W6Co3NiAl6 (P-6)

This crystal was derived from Ti3Co2Al3 (P-62m) by replacing Ti by W, then replacing 25% of the Co by Ni in an ordered pattern.

The geometry is from r2SCAN (our DFT code, 500 eV cutoff) under symmetry constraints. Single-point runs followed with the hybrid HSE06 (our DFT code). Values from PBEsol (our DFT code) follow a separate relaxation.

Computing times, on virtual CPUs of a shared AMD EPYC server
Method | k-points | One run
r2SCAN (our DFT code) | 6×5×5 | 1.7 min on 1 CPU
r2SCAN (VASP) | 6×5×5 | not given
PBEsol (our DFT code) | 6×5×5 | 58 s on 1 CPU
r2SCAN (our DFT code, second run) | 6×5×5 | 72 s on 1 CPU
HSE06 (our DFT code) | 6×5×5 | 2.2 min on 8 CPUs
One run is the wall time to compute the 16-atom cell from scratch, at fixed geometry with those k-points, plus any analysis of its bands, orbitals and charges, which differs between methods.

The properties listed below are for a state with no moment on Co or Ni. HSE06 tends to make a metal's bands too wide and its moments too large, so a GGA is often nearer to measurement. The density of states is a broadened average over interpolated bands, and can be 20% or more from the value at the Fermi level itself.

The crystal is hexagonal (P-6). Its primitive cell in POSCAR format:
W6Co3NiAl6
1.0
0 -5.4264 0
0 0 -6.9835
6.0479 0 3.4918
Al W Ni Co
6 6 1 3
Direct
0.75 0.0037 0.2518
0.25 0.0039 0.2533
0.75 0.7482 0.7519
0.25 0.7467 0.7506
0.75 0.2481 0.9963
0.25 0.2494 0.9961
0.0018 0.9951 0.6139
0.4982 0.9951 0.6139
0.0018 0.3861 0.3812
0.4982 0.3861 0.3812
0.0018 0.6188 0.0049
0.4982 0.6188 0.0049
0.75 0.3333 0.6667
0.25 0.3333 0.6667
0.75 0.6667 0.3333
0.25 0.6667 0.3333

At 0 K, the machine-learned potential SevenNet-0 finds it unstable, with imaginary vibration at the zone centre (down to 77i cm⁻¹). In r2SCAN it is unstable against its elements.

Method | Formation energy (eV/atom) | Volume per atom (Å³) | Density of states within 0.4 eV of E_F (states/eV per atom)
r2SCAN | 0.080 | 14.32 | 0.70
HSE06 | n/a | n/a | 0.52
PBEsol | 0.013 | 14.19 | 0.75

It has no band gap in r2SCAN, and the states at the Fermi level are mainly W d and Co d. It has none in HSE06 either. The force field EAM disagrees on the volume per atom, giving 15.98 Å³. The machine-learned potential SevenNet-0 disagrees on the formation energy, giving −0.142 eV/atom.